Relaxed structures: Sr2MgI6

In Sr2MgI6, every I atom was replaced by Cl or Br. Each began in the structure of Sr2MgI6, and the atoms and the lattice relaxed within its symmetry.

Sr2MgI6 (C2/m), relaxed in r2SCAN+D3(BJ) (VASP):
{"group": "C2/m", "cell": {"a": 16.094, "b": 4.522, "c": 10.709, "beta": 102.34}, "sites": [["I", "4i", 0.0218, 0, 0.2769], ["I", "4i", 0.1266, 0.5, 0.0088], ["I", "4i", 0.1803, 0.5, 0.63], ["Mg", "2a", 0, 0, 0], ["Sr", "4i", 0.1709, 0.5, 0.3197]]}

Sr2MgI6 (C2/m), relaxed in rev-vdW-DF2 (VASP):
{"group": "C2/m", "cell": {"a": 15.984, "b": 4.513, "c": 10.653, "beta": 102.16}, "sites": [["I", "4i", 0.0216, 0, 0.2796], ["I", "4i", 0.128, 0.5, 0.0076], ["I", "4i", 0.1788, 0.5, 0.6304], ["Mg", "2a", 0, 0, 0], ["Sr", "4i", 0.1715, 0.5, 0.3197]]}

Sr2MgCl6 (C2/m), relaxed in rev-vdW-DF2 (VASP):
{"group": "C2/m", "cell": {"a": 11.866, "b": 4.07, "c": 9.247, "beta": 91.5}, "sites": [["Cl", "4i", 0.0657, 0, 0.2439], ["Cl", "4i", 0.1382, 0.5, 0.947], ["Cl", "4i", 0.1393, 0.5, 0.5629], ["Mg", "2a", 0, 0, 0], ["Sr", "4i", 0.2448, 0.5, 0.2806]]}

Sr2MgBr6 (C2/m), relaxed in rev-vdW-DF2 (VASP):
{"group": "C2/m", "cell": {"a": 12.819, "b": 4.257, "c": 9.704, "beta": 91.91}, "sites": [["Br", "4i", 0.0662, 0, 0.2493], ["Br", "4i", 0.1387, 0.5, 0.5637], ["Br", "4i", 0.1393, 0.5, 0.9475], ["Mg", "2a", 0, 0, 0], ["Sr", "4i", 0.2426, 0.5, 0.2789]]}
